Relaxed structures: TaIrRhAl

In TaIrRhAl, every Ir atom was replaced by Zn or Ru. Each began in the structure of TaIrRhAl, and the atoms and the lattice relaxed within its symmetry.

TaIrRhAl (I-4m2), relaxed in PBEsol (our DFT code):
{"group": "I-4m2", "cell": {"a": 4.033, "c": 7.222}, "sites": [["Al", "2b", 0, 0, 0.5], ["Ir", "2c", 0, 0.5, 0.25], ["Rh", "2d", 0, 0.5, 0.75], ["Ta", "2a", 0, 0, 0]]}

TaIrRhAl (I-4m2), relaxed in vdW-DF3-opt2 (Quantum ESPRESSO):
{"group": "I-4m2", "cell": {"a": 4.057, "c": 7.252}, "sites": [["Al", "2b", 0, 0, 0.5], ["Ir", "2c", 0, 0.5, 0.25], ["Rh", "2d", 0, 0.5, 0.75], ["Ta", "2a", 0, 0, 0]]}

TaIrRhAl (I-4m2), relaxed in r2SCAN+SOC (our DFT code):
{"group": "I-4m2", "cell": {"a": 4.052, "c": 7.231}, "sites": [["Al", "2b", 0, 0, 0.5], ["Ir", "2c", 0, 0.5, 0.25], ["Rh", "2d", 0, 0.5, 0.75], ["Ta", "2a", 0, 0, 0]]}

TaIrRhAl (I-4m2), relaxed in HSE06 (our DFT code):
{"group": "I-4m2", "cell": {"a": 4.046, "c": 7.2}, "sites": [["Al", "2b", 0, 0, 0.5], ["Ir", "2c", 0, 0.5, 0.25], ["Rh", "2d", 0, 0.5, 0.75], ["Ta", "2a", 0, 0, 0]]}

TaZnRhAl (F-43m), relaxed in PBEsol (our DFT code):
{"group": "F-43m", "cell": {"a": 6.184}, "sites": [["Al", "4b", 0, 0, 0.5], ["Rh", "4d", 0.25, 0.25, 0.75], ["Ta", "4a", 0, 0, 0], ["Zn", "4c", 0.25, 0.25, 0.25]]}

TaZnRhAl (F-43m), relaxed in vdW-DF3-opt2 (Quantum ESPRESSO):
{"group": "F-43m", "cell": {"a": 6.218}, "sites": [["Al", "4b", 0, 0, 0.5], ["Rh", "4c", 0.25, 0.25, 0.25], ["Ta", "4a", 0, 0, 0], ["Zn", "4d", 0.25, 0.25, 0.75]]}

TaZnRhAl (F-43m), relaxed in r2SCAN+SOC (our DFT code):
{"group": "F-43m", "cell": {"a": 6.207}, "sites": [["Al", "4b", 0, 0, 0.5], ["Rh", "4d", 0.25, 0.25, 0.75], ["Ta", "4a", 0, 0, 0], ["Zn", "4c", 0.25, 0.25, 0.25]]}

TaZnRhAl (F-43m), relaxed in HSE06 (our DFT code):
{"group": "F-43m", "cell": {"a": 6.214}, "sites": [["Al", "4b", 0, 0, 0.5], ["Rh", "4c", 0.25, 0.25, 0.25], ["Ta", "4a", 0, 0, 0], ["Zn", "4d", 0.25, 0.25, 0.75]]}

TaRuRhAl (I-4m2), relaxed in PBEsol (our DFT code):
{"group": "I-4m2", "cell": {"a": 4.17, "c": 6.677}, "sites": [["Al", "2b", 0, 0, 0.5], ["Rh", "2d", 0, 0.5, 0.75], ["Ru", "2c", 0, 0.5, 0.25], ["Ta", "2a", 0, 0, 0]]}

TaRuRhAl (I-4m2), relaxed in vdW-DF3-opt2 (Quantum ESPRESSO):
{"group": "I-4m2", "cell": {"a": 4.193, "c": 6.718}, "sites": [["Al", "2b", 0, 0, 0.5], ["Rh", "2d", 0, 0.5, 0.75], ["Ru", "2c", 0, 0.5, 0.25], ["Ta", "2a", 0, 0, 0]]}

TaRuRhAl (I-4m2), relaxed in r2SCAN+SOC (our DFT code):
{"group": "I-4m2", "cell": {"a": 4.191, "c": 6.684}, "sites": [["Al", "2b", 0, 0, 0.5], ["Rh", "2d", 0, 0.5, 0.75], ["Ru", "2c", 0, 0.5, 0.25], ["Ta", "2a", 0, 0, 0]]}

TaRuRhAl (I-4m2), relaxed in HSE06 (our DFT code):
{"group": "I-4m2", "cell": {"a": 4.179, "c": 6.665}, "sites": [["Al", "2b", 0, 0, 0.5], ["Rh", "2d", 0, 0.5, 0.75], ["Ru", "2c", 0, 0.5, 0.25], ["Ta", "2a", 0, 0, 0]]}
